Relaxed structures from a DFT study of F on O's site in HfO2 (P21/c); threefold O site

They can include metastable forms, forms that only their symmetry keeps from distorting, and reference structures, such as a clean host or a free molecule. Many lattices were held, and may come from another functional.

A supercell with the defect (1 F, 24 Hf and 47 O atoms, charge +1), relaxed in r2SCAN:
72
Lattice="5.95 -5.1583 -5.2013 5.95 5.1583 -5.2013 9.3195 0 5.1823" pbc="T T T"
Hf 12.757 0.175 -8.956
O 11.324 1.341 -7.883
O 11.753 -1.3 -7.696
O 8.453 0.869 -6.99
F 13.568 0.87 -6.953
Hf 15.364 -0.27 -6.711
Hf 10.157 -0.219 -6.713
Hf 7.259 -2.785 -6.274
Hf 7.27 2.363 -6.294
O 8.987 -1.727 -6.012
O 14.081 -1.674 -6.016
O 8.981 3.455 -5.998
O 15.889 1.23 -5.326
O 10.773 1.264 -5.31
O 6.199 -1.253 -5.082
O 16.411 -1.262 -5.108
O 11.288 -1.243 -5.102
O 6.2 3.909 -5.108
O 7.987 -3.44 -4.354
O 7.987 1.741 -4.384
O 13.099 1.695 -4.439
Hf 9.713 -2.365 -4.122
Hf 14.819 -2.359 -4.128
Hf 9.69 2.793 -4.113
Hf 14.812 2.778 -4.141
Hf 6.833 0.223 -3.682
Hf 11.926 0.207 -3.69
Hf 17.035 0.216 -3.689
O 13.648 -0.866 -3.416
O 8.556 -0.843 -3.427
O 18.761 -0.848 -3.425
O 8.55 4.327 -3.374
O 10.349 -3.84 -2.712
O 10.36 1.326 -2.716
O 15.46 1.326 -2.731
O 5.267 1.352 -2.707
O 5.748 -1.294 -2.485
O 10.857 -1.336 -2.504
O 15.962 -1.328 -2.507
O 10.877 3.816 -2.499
O 12.656 -4.301 -1.813
O 12.675 0.85 -1.812
O 2.462 0.864 -1.785
O 7.573 0.864 -1.789
Hf 4.174 -0.182 -1.527
Hf 9.287 -0.216 -1.535
Hf 14.39 -0.219 -1.536
Hf 11.504 -2.784 -1.09
Hf 11.518 2.333 -1.09
Hf 6.417 2.379 -1.088
Hf 6.332 -2.692 -1.036
O 8.12 -1.759 -0.855
O 13.221 -1.722 -0.816
O 13.221 3.43 -0.832
O 15.011 -3.92 -0.129
O 9.932 1.245 -0.122
O 4.845 1.257 -0.111
O 15.026 1.251 -0.132
O 5.337 -1.25 0.105
O 10.413 -1.26 0.091
O 12.245 -3.437 0.8
O 7.152 1.733 0.794
O 12.238 1.711 0.798
Hf 13.953 -2.356 1.071
Hf 13.945 2.786 1.058
Hf 5.99 0.24 1.502
Hf 11.05 0.209 1.502
O 7.69 -0.866 1.753
O 12.774 -0.856 1.774
O 9.489 1.333 2.476
O 9.992 -1.332 2.687
Hf 8.422 -0.218 3.646

A supercell with the defect (1 F, 48 Hf and 95 O atoms, charge +1), relaxed in r2SCAN:
144
Lattice="-4.2297 10.3166 -5.1886 -4.2297 -10.3166 -5.1886 -6.8102 0 10.3962" pbc="T T T"
Hf -7.599 0.168 -8.932
O -9.031 1.337 -7.861
O -8.613 -1.308 -7.674
O -6.831 -4.29 -6.972
F -6.793 0.86 -6.925
Hf -10.207 -0.216 -6.695
Hf -7.995 -2.787 -6.264
Hf -8.076 2.462 -6.213
O -6.284 -1.674 -5.99
O -6.286 3.391 -6.033
O -4.484 -9.081 -5.298
O -4.476 -3.91 -5.295
O -4.48 1.226 -5.303
O -9.579 1.257 -5.288
O -4.479 6.404 -5.301
O -9.07 -1.243 -5.075
O -7.261 -3.429 -4.38
O -7.262 1.7 -4.409
O -7.273 6.891 -4.365
Hf -5.547 -7.517 -4.103
Hf -10.641 -2.362 -4.1
Hf -5.549 -2.36 -4.102
Hf -5.548 2.785 -4.11
Hf -5.557 7.941 -4.112
Hf -8.44 -4.936 -3.676
Hf -3.345 -4.941 -3.668
Hf -8.436 0.211 -3.658
Hf -3.338 0.218 -3.666
Hf -8.433 5.382 -3.652
Hf -3.345 5.371 -3.672
O -6.718 -6.007 -3.407
O -11.805 -0.853 -3.391
O -6.717 -0.859 -3.392
O -6.714 4.296 -3.416
O -10.003 -3.825 -2.696
O -4.913 -3.817 -2.696
O -10.002 1.33 -2.688
O -4.909 1.335 -2.702
O -4.907 6.498 -2.7
O -4.434 -6.462 -2.475
O -9.505 -1.325 -2.472
O -4.41 -1.324 -2.486
O -9.501 3.829 -2.479
O -4.41 3.833 -2.484
O -7.709 -4.29 -1.782
O -2.618 -4.319 -1.768
O -12.798 0.85 -1.754
O -7.693 0.865 -1.779
O -2.61 0.854 -1.782
O -7.693 6.015 -1.778
Hf -6.007 -5.348 -1.516
Hf -11.073 -0.211 -1.499
Hf -5.978 -0.214 -1.507
Hf -5.974 4.943 -1.512
Hf -8.871 -2.784 -1.063
Hf -3.778 -2.793 -1.076
Hf -8.861 2.369 -1.068
Hf -3.77 2.369 -1.073
Hf -8.863 7.525 -1.068
O -7.139 -6.878 -0.799
O -12.244 -1.717 -0.786
O -7.145 -1.72 -0.798
O -2.05 -1.736 -0.819
O -7.14 3.438 -0.806
O -2.047 3.433 -0.805
O -7.138 8.595 -0.809
O -10.435 -3.903 -0.095
O -5.34 -3.916 -0.095
O -10.426 1.252 -0.092
O -5.328 1.251 -0.1
O -10.425 6.404 -0.094
O -5.332 6.412 -0.108
O -9.932 -6.406 0.121
O -4.837 -6.416 0.114
O -4.838 -1.252 0.114
O -9.941 -1.247 0.129
O -9.933 3.905 0.121
O -4.839 3.911 0.112
O -8.137 -8.592 0.829
O -13.225 -3.429 0.83
O -8.13 -3.434 0.828
O -8.121 1.726 0.822
O -3.023 1.722 0.821
O -8.127 6.883 0.822
O -13.233 1.713 0.871
Hf -6.432 -7.529 1.102
Hf -11.509 -2.368 1.092
Hf -6.409 -2.364 1.09
Hf -11.502 2.786 1.098
Hf -6.401 2.797 1.087
Hf -9.296 -4.945 1.526
Hf -9.277 0.222 1.518
Hf -4.199 0.215 1.522
Hf -9.289 5.367 1.524
O -7.575 -6.014 1.798
O -7.567 -0.85 1.792
O -12.668 -0.84 1.843
O -2.458 -0.84 1.782
O -12.665 4.304 1.795
O -7.569 4.302 1.792
O -10.855 -3.83 2.502
O -5.77 -3.828 2.503
O -10.869 1.31 2.508
O -5.761 1.33 2.497
O -10.86 6.475 2.501
O -10.364 -6.492 2.724
O -10.341 -1.347 2.725
O -5.265 -1.326 2.712
O -10.365 3.817 2.715
O -5.267 3.832 2.711
O -10.364 8.977 2.714
O -8.557 -4.327 3.428
O -8.566 0.846 3.425
O -3.451 0.867 3.41
O -8.556 6.009 3.419
Hf -11.928 -5.371 3.691
Hf -6.833 -5.381 3.692
Hf -11.806 -0.276 3.708
Hf -6.835 -0.216 3.686
Hf -11.931 4.939 3.684
Hf -6.834 4.944 3.683
Hf -9.727 -7.95 4.131
Hf -9.696 -2.826 4.134
Hf -9.716 2.368 4.127
Hf -4.634 2.366 4.118
Hf -9.721 7.507 4.116
O -8.003 -6.899 4.397
O -7.991 -1.738 4.385
O -8.002 3.433 4.388
O -6.2 1.25 5.092
O -10.792 -6.414 5.326
O -10.767 -1.264 5.311
O -5.698 -1.249 5.309
O -10.809 3.901 5.312
O -10.793 9.063 5.301
O -8.983 -3.438 6.026
O -8.996 1.734 6.022
Hf -7.259 -2.37 6.282
Hf -7.268 2.794 6.284
Hf -5.068 0.211 6.721
O -8.43 -0.853 6.977
O -8.434 4.307 6.987
O -6.632 1.328 7.691
Hf -7.707 -0.22 8.862

A supercell with the defect (1 F, 24 Hf and 47 O atoms, charge +1), relaxed in HSE06:
72
Lattice="5.9533 -5.1465 -5.1997 5.9533 5.1465 -5.1997 9.3196 0 5.1751" pbc="T T T"
Hf 12.764 0.171 -8.954
O 11.337 1.334 -7.882
O 11.749 -1.298 -7.694
O 8.468 0.879 -7.003
F 13.586 0.884 -6.966
Hf 15.367 -0.273 -6.711
Hf 10.16 -0.221 -6.714
Hf 7.264 -2.781 -6.27
Hf 7.275 2.354 -6.29
O 8.982 -1.711 -5.997
O 14.078 -1.66 -6.003
O 8.974 3.459 -5.981
O 15.902 1.226 -5.329
O 10.782 1.262 -5.311
O 6.193 -1.255 -5.079
O 16.407 -1.264 -5.108
O 11.284 -1.244 -5.102
O 6.195 3.896 -5.104
O 13.11 1.676 -4.454
O 7.999 -3.45 -4.369
O 7.999 1.72 -4.398
Hf 9.716 -2.362 -4.124
Hf 14.821 -2.357 -4.132
Hf 9.691 2.784 -4.114
Hf 14.813 2.77 -4.144
Hf 6.837 0.219 -3.679
Hf 11.931 0.204 -3.69
Hf 17.041 0.213 -3.691
O 8.548 -0.86 -3.412
O 13.642 -0.88 -3.405
O 18.756 -0.864 -3.415
O 8.544 4.303 -3.361
O 10.359 -3.836 -2.715
O 5.276 1.344 -2.708
O 10.37 1.317 -2.719
O 15.472 1.318 -2.736
O 5.741 -1.293 -2.483
O 10.852 -1.334 -2.504
O 15.957 -1.326 -2.509
O 10.872 3.805 -2.499
O 12.668 -4.28 -1.83
O 2.472 0.874 -1.799
O 7.584 0.873 -1.805
O 12.687 0.86 -1.829
Hf 4.172 -0.184 -1.529
Hf 9.288 -0.218 -1.538
Hf 14.391 -0.221 -1.542
Hf 11.508 -2.78 -1.091
Hf 11.522 2.324 -1.091
Hf 6.42 2.371 -1.088
Hf 6.332 -2.687 -1.032
O 8.111 -1.74 -0.839
O 13.215 -1.706 -0.806
O 13.215 3.432 -0.822
O 15.022 -3.913 -0.136
O 9.941 1.241 -0.126
O 15.036 1.248 -0.139
O 4.854 1.253 -0.114
O 5.33 -1.252 0.105
O 10.407 -1.262 0.089
O 12.256 -3.446 0.781
O 7.161 1.713 0.777
O 12.249 1.69 0.779
Hf 13.953 -2.353 1.063
Hf 13.945 2.776 1.051
Hf 5.992 0.237 1.501
Hf 11.052 0.206 1.499
O 7.681 -0.879 1.764
O 12.765 -0.872 1.784
O 9.497 1.325 2.47
O 9.984 -1.33 2.684
Hf 8.419 -0.22 3.639

A supercell with the defect (1 F, 24 Hf and 47 O atoms, charge +1), relaxed in PBEsol:
72
Lattice="5.9388 -5.1564 -5.1834 5.9388 5.1564 -5.1834 9.2859 0 5.1461" pbc="T T T"
Hf 12.725 0.179 -8.926
O 11.293 1.339 -7.85
O 11.731 -1.306 -7.683
O 8.427 0.847 -6.95
F 13.524 0.846 -6.919
Hf 15.331 -0.276 -6.699
Hf 10.139 -0.226 -6.695
Hf 7.239 -2.793 -6.251
Hf 7.249 2.354 -6.271
O 8.975 -1.747 -6.01
O 14.055 -1.693 -6.02
O 8.971 3.43 -5.997
O 15.842 1.224 -5.31
O 10.743 1.257 -5.288
O 6.191 -1.253 -5.073
O 16.377 -1.263 -5.109
O 11.266 -1.243 -5.099
O 6.193 3.909 -5.101
O 13.057 1.712 -4.414
O 7.959 1.756 -4.356
O 7.96 -3.425 -4.329
Hf 9.694 -2.361 -4.115
Hf 14.786 -2.355 -4.127
Hf 9.671 2.795 -4.105
Hf 14.779 2.781 -4.138
Hf 6.811 0.225 -3.671
Hf 11.888 0.21 -3.684
Hf 16.982 0.219 -3.69
O 8.542 -0.828 -3.436
O 13.62 -0.848 -3.433
O 18.718 -0.831 -3.448
O 8.536 4.34 -3.383
O 10.316 -3.838 -2.703
O 10.326 1.325 -2.706
O 15.411 1.325 -2.727
O 5.249 1.35 -2.691
O 5.74 -1.3 -2.488
O 10.833 -1.34 -2.513
O 15.922 -1.333 -2.522
O 10.854 3.809 -2.509
O 12.611 -4.321 -1.802
O 2.447 0.841 -1.762
O 7.544 0.842 -1.772
O 12.628 0.826 -1.799
Hf 4.169 -0.191 -1.525
Hf 9.267 -0.223 -1.539
Hf 14.354 -0.227 -1.546
Hf 11.465 -2.791 -1.098
Hf 11.479 2.325 -1.097
Hf 6.393 2.37 -1.089
Hf 6.312 -2.699 -1.036
O 8.107 -1.779 -0.875
O 13.192 3.407 -0.86
O 13.193 -1.744 -0.845
O 14.959 -3.923 -0.139
O 9.896 1.241 -0.124
O 14.975 1.246 -0.14
O 4.825 1.252 -0.108
O 10.388 -1.259 0.07
O 5.324 -1.247 0.09
O 12.197 -3.418 0.799
O 7.121 1.749 0.799
O 12.192 1.728 0.798
Hf 13.915 -2.353 1.048
Hf 13.909 2.789 1.037
Hf 5.965 0.243 1.489
Hf 11.01 0.213 1.483
O 7.674 -0.849 1.72
O 12.743 -0.84 1.734
O 9.453 1.333 2.462
O 9.965 -1.337 2.653
Hf 8.397 -0.226 3.618
